Relaxed structures: Co2ZnGe

Films of Co2ZnGe with (110) faces were cut to different thicknesses. Each has the bulk's composition, and bare surfaces. Indices refer to the conventional cell of the ordered crystal (Fm-3m). The in-plane lattice was held at the bulk's, and all atoms relaxed.

The (110) surface of Co2ZnGe (Fm-3m), 4.0 Å film, relaxed in PBEsol (GPAW):
8
Lattice="4.0058 0 0 0 5.6651 0 0 0 15.0029" pbc="T T F"
Zn 2.003 0 6.193
Ge 2.003 2.833 6.39
Co 0 1.486 6.699
Co 0 4.179 6.699
Co 2.003 1.347 8.303
Co 2.003 4.318 8.303
Ge 0 0 8.613
Zn 0 2.833 8.809

The (110) surface of Co2ZnGe (Fm-3m), 6.0 Å film, relaxed in PBEsol (GPAW):
12
Lattice="4.0058 0 0 0 5.6651 0 0 0 17.0058" pbc="T T F"
Zn 2.003 0 6.229
Ge 2.003 2.833 6.461
Co 0 1.433 6.606
Co 0 4.232 6.606
Ge 0 0 8.503
Co 2.003 1.382 8.503
Zn 0 2.833 8.503
Co 2.003 4.283 8.503
Co 0 1.433 10.4
Co 0 4.232 10.4
Ge 2.003 2.833 10.545
Zn 2.003 0 10.777

The (110) surface of Co2ZnGe (Fm-3m), 8.0 Å film, relaxed in PBEsol (GPAW):
16
Lattice="4.0058 0 0 0 5.6651 0 0 0 19.0087" pbc="T T F"
Zn 2.003 0 6.211
Ge 2.003 2.833 6.407
Co 0 1.446 6.625
Co 0 4.219 6.625
Ge 0 0 8.501
Co 2.003 1.417 8.489
Co 2.003 4.248 8.489
Zn 0 2.833 8.558
Zn 2.003 0 10.451
Co 0 1.415 10.52
Ge 2.003 2.833 10.508
Co 0 4.25 10.52
Co 2.003 1.386 12.384
Co 2.003 4.279 12.384
Ge 0 0 12.601
Zn 0 2.833 12.798
